Relaxed structures: In6N2P2SbAs

In In6N2P2SbAs, every In atom was replaced by Al or Ga. Each began in the structure of In6N2P2SbAs, and the atoms and the lattice relaxed within its symmetry.

In6N2P2SbAs (P1), relaxed in HSE06:
12
Lattice="-2.418 -4.0343 5.1384 2.4168 -4.0322 -5.1373 6.743 2.0176 0.0446" pbc="T T T"
P 2.454 -4.04 -5.098
Sb 6.087 -4.03 -3.352
In 3.39 -4.042 -2.731
N 3.004 -2.02 -1.737
In 0.88 -2.015 -1.28
In 0.979 -6.056 -1.143
P 0.037 -4.028 0.048
In 4.228 -5.975 0.109
In 4.189 -2.084 0.087
As 3.639 -4.029 1.745
In 1.062 -4.025 2.402
N 0.642 -2.015 3.429

In6N2P2SbAs (P1), relaxed in HSE12s:
12
Lattice="-2.4133 -4.0245 5.1276 2.4121 -4.0224 -5.1265 6.7305 2.0127 0.0447" pbc="T T T"
P 2.451 -4.031 -5.086
Sb 6.074 -4.02 -3.345
In 3.382 -4.033 -2.722
N 2.998 -2.015 -1.732
In 0.88 -2.01 -1.28
In 0.979 -6.041 -1.142
P 0.038 -4.018 0.049
In 4.221 -5.961 0.106
In 4.181 -2.079 0.084
As 3.631 -4.019 1.741
In 1.058 -4.015 2.4
N 0.641 -2.01 3.423

Al6N2P2SbAs (P1), relaxed in PBEsol:
12
Lattice="-2.1963 -3.6742 4.6594 2.1954 -3.6718 -4.658 6.1888 1.8372 0.0703" pbc="T T T"
P 2.241 -3.684 -4.607
Sb 5.567 -3.668 -3.011
Al 3.043 -3.685 -2.397
N 2.734 -1.844 -1.566
Al 0.868 -1.836 -1.171
Al 0.976 -5.516 -1.02
Al 3.872 -5.42 0.025
Al 3.829 -1.917 0.001
P 0.044 -3.667 0.061
As 3.329 -3.667 1.606
Al 0.941 -3.662 2.259
N 0.601 -1.833 3.123

Al6N2P2SbAs (P1), relaxed in HSE06:
12
Lattice="-2.195 -3.6964 4.6582 2.1938 -3.694 -4.6569 6.18 1.8485 0.068" pbc="T T T"
P 2.239 -3.701 -4.614
Sb 5.563 -3.691 -3.024
Al 3.049 -3.707 -2.404
N 2.729 -1.859 -1.553
N 2.788 -5.533 -1.526
Al 0.865 -1.846 -1.165
Al 0.967 -5.549 -1.028
Al 3.855 -5.459 0.039
Al 3.812 -1.924 0.019
P 0.044 -3.692 0.051
As 3.335 -3.691 1.596
Al 0.95 -3.682 2.246

Al6N2P2SbAs (P1), relaxed in HSE12s:
12
Lattice="-2.1914 -3.6879 4.6508 2.1903 -3.6855 -4.6495 6.1685 1.8442 0.0672" pbc="T T T"
P 2.236 -3.693 -4.606
Sb 5.553 -3.683 -3.02
Al 3.043 -3.698 -2.399
N 2.782 -5.52 -1.521
N 2.723 -1.856 -1.549
Al 0.866 -1.841 -1.164
Al 0.968 -5.536 -1.027
Al 3.847 -5.447 0.036
Al 3.804 -1.92 0.015
P 0.044 -3.684 0.051
As 3.329 -3.683 1.592
Al 0.947 -3.673 2.243

Ga6N2P2SbAs (P1), relaxed in PBEsol:
12
Lattice="-2.2247 -3.7227 4.73 2.2228 -3.72 -4.7288 6.1947 1.8622 0.0369" pbc="T T T"
P 2.26 -3.722 -4.692
Sb 5.602 -3.716 -3.09
Ga 3.096 -3.73 -2.495
N 2.809 -5.574 -1.566
N 2.748 -1.869 -1.593
Ga 0.832 -1.858 -1.164
Ga 0.937 -5.589 -1.037
P 0.03 -3.723 0.039
Ga 3.83 -1.928 0.047
Ga 3.876 -5.506 0.066
As 3.347 -3.718 1.598
Ga 0.958 -3.712 2.222

Ga6N2P2SbAs (P1), relaxed in HSE06:
12
Lattice="-2.2287 -3.7384 4.7401 2.227 -3.7358 -4.7389 6.2132 1.87 0.0404" pbc="T T T"
P 2.263 -3.736 -4.703
Sb 5.617 -3.732 -3.1
Ga 3.11 -3.745 -2.501
N 2.813 -5.596 -1.563
N 2.755 -1.879 -1.588
Ga 0.837 -1.865 -1.166
Ga 0.936 -5.612 -1.047
P 0.032 -3.74 0.038
Ga 3.88 -5.533 0.072
Ga 3.836 -1.936 0.056
As 3.362 -3.735 1.602
Ga 0.969 -3.727 2.223

Ga6N2P2SbAs (P1), relaxed in HSE12s:
12
Lattice="-2.2249 -3.7297 4.7315 2.2232 -3.7271 -4.7303 6.2029 1.8656 0.0405" pbc="T T T"
P 2.26 -3.727 -4.694
Sb 5.606 -3.724 -3.095
Ga 3.103 -3.736 -2.494
N 2.808 -5.583 -1.559
N 2.75 -1.875 -1.584
Ga 0.838 -1.861 -1.165
Ga 0.937 -5.599 -1.046
P 0.033 -3.731 0.038
Ga 3.873 -5.52 0.069
Ga 3.829 -1.931 0.052
As 3.355 -3.726 1.599
Ga 0.966 -3.718 2.222
